MgScInS4 (Imma)

The starting structure is a calculated one from the Alexandria database (agm005063180).

Our DFT code relaxed the cell in r2SCAN, with our DFT code's soft PAW datasets, plane waves to 500 eV, Gaussian smearing of 0.02 eV. That geometry also served for the hybrid HSE06 (our DFT code). A copy was also relaxed with PBEsol (our DFT code).

Computing times, on virtual CPUs of a shared AMD EPYC server
Method | k-points | One run
r2SCAN (our DFT code) | 4×4×4 | 69 s on 1 CPU
PBEsol (our DFT code) | 4×4×4 | 34 s on 1 CPU
r2SCAN+rVV10 (our DFT code) | 4×4×4 | 31 s on 6 CPUs
mBEEF (VASP) | 4×4×4 | not given
HSE06 (our DFT code) | 3×3×3 | 46 s on 2 CPUs
DD-RSH-CAM (our DFT code) | 3×3×3 | 76 s on 2 CPUs
One run is the wall time to compute the 14-atom cell from scratch, at fixed geometry with those k-points, plus any analysis of its bands, orbitals and charges, which differs between methods. One run of DD-RSH-CAM (our DFT code) leaves out the run for its permittivity.

The formation energy's elemental references include the S8 molecule. For the thermal conductivity, force constants were fitted to randomly displaced supercells, with k-meshes of their own, for the phonons' Boltzmann equation with three-phonon, four-phonon and isotope scattering. The crystal is perfect, ordered and at its 0 K volume, and conduction and scattering by electrons are left out. With r2SCAN or PBEsol, half of about 90 measured crystals came within a fifth and nine in ten within a factor of 2, not counting the softest and most anharmonic, for which no value is given. A random alloy can conduct several times less than an ordered one, and tens of times less if its masses differ widely. A learned potential lacks long-range dipole forces, and is typically 10 to 25% from DFT.

The crystal is orthorhombic, Imma (No. 74), with a = 7.534 Å, b = 7.568 Å, c = 10.730 Å. Its sites are Mg 4c (1/4, 1/4, 1/4); S 8h (0, 0.020, 0.2393), 8i (0.235, 1/4, 0.0064); Sc 4a (0, 0, 0); In 4e (0, 1/4, 0.6333).

Method | Band gap (eV) | Formation energy (eV/atom) | Volume per atom (Å³) | Mean lattice thermal conductivity at 300 K (W/(m K))
r2SCAN | 1.13 | −1.572 | 21.85 | 8.8
HSE06 | 1.70 | n/a | n/a | n/a
PBEsol | 0.60 | −1.344 | 21.45 | n/a

In r2SCAN the gap is direct; the valence edge is mainly S p; the conduction edge is mainly Sc d and In s. The hybrid DD-RSH-CAM in our DFT code disagrees on the band gap, giving 2.13 eV.

At 0 K, r2SCAN finds no imaginary vibration at the zone centre.